Crystal record: Mn4CdGaC2 (P-6m2)

This crystal was built from Mn4ZnGaC2 (P-6m2) by replacing Zn by Cd.

How was it computed?
We optimised the atoms and lattice with plane-wave r2SCAN in VASP, keeping the symmetry. For comparison we relaxed it with PBEsol (VASP), the machine-learned potential MACE-MPA-0 and BEEF-vdW (VASP).

Computing times, on virtual CPUs of a shared Intel Xeon server
Method | k-points | One run
r2SCAN (VASP) | 16×16×3 | not given
PBEsol (VASP) | 16×16×3 | not given
BEEF-vdW (VASP) | 16×16×3 | not given
SCAN (VASP) | 16×16×3 | not given
MACE-MPA-0 | n/a | under 1 s on 1 CPU
PBEsol+DMFT (w2dynamics) | 20×20×4 | 13 min on 8 CPUs
One run is the wall time to compute the 8-atom cell from scratch, at fixed geometry with those k-points, plus any analysis of its bands, orbitals and charges, which differs between methods. DMFT's k-points and times are for primitive cells, which can have fewer atoms, and one run covers its bands and all the iterations of its loop.

r2SCAN tends to overstate a metal's moments. The formation energy's elemental references include diamond-cubic C and antiferromagnetic fcc Mn. BEEF-vdW is a GGA with nonlocal correlation for dispersion forces, fitted with surface chemistry in mind. The density of states is a broadened average over interpolated bands, and can be 20% or more from the value at the Fermi level itself. The spins were started parallel, and another order may lie lower.

What does the calculation predict?
Formation energy (eV/atom): r2SCAN gives −0.130, PBEsol gives −0.126, MACE-MPA-0 gives −0.118, BEEF-vdW gives −0.095
Spin moment per atom (μB): r2SCAN gives 1.27, PBEsol gives 0.94, BEEF-vdW gives 1.06
Volume per atom (Å³): r2SCAN gives 12.10, PBEsol gives 11.36, MACE-MPA-0 gives 11.90, BEEF-vdW gives 12.11
Bulk modulus (GPa): MACE-MPA-0 gives 104
Density of states at E_F (states/eV per atom): r2SCAN gives 0.34, PBEsol gives 0.55, BEEF-vdW gives 0.56

It has no band gap in r2SCAN, and the states at the Fermi level are mainly Mn d. Dynamical mean-field theory (PBEsol+DMFT in w2dynamics; U = 6 eV and J = 0.76 eV on Mn d) describes the paramagnet at 600 K. Such results depend on U and J. The paramagnet is a bad metal, in which d electrons of Mn scatter too strongly to form quasiparticles, so it has no mass enhancement. It has unscreened d moments of up to 2.0 μB.

What is known of its stability?
At 0 K, MACE-MPA-0 finds no imaginary vibration in a supercell of 32 atoms.

Where are the atoms?
{"space_group": "P-6m2 (No. 187)", "abc_angstrom": [2.929, 2.929, 13.03], "angles": [90, 90, 120], "sites": [["C", "2h", 0.3333, 0.6667, 0.2605], ["Mn", "2i", 0.6667, 0.3333, 0.3431], ["Mn", "2g", 0, 0, 0.1815], ["Cd", "1e", 0.6667, 0.3333, 0], ["Ga", "1b", 0, 0, 0.5]]}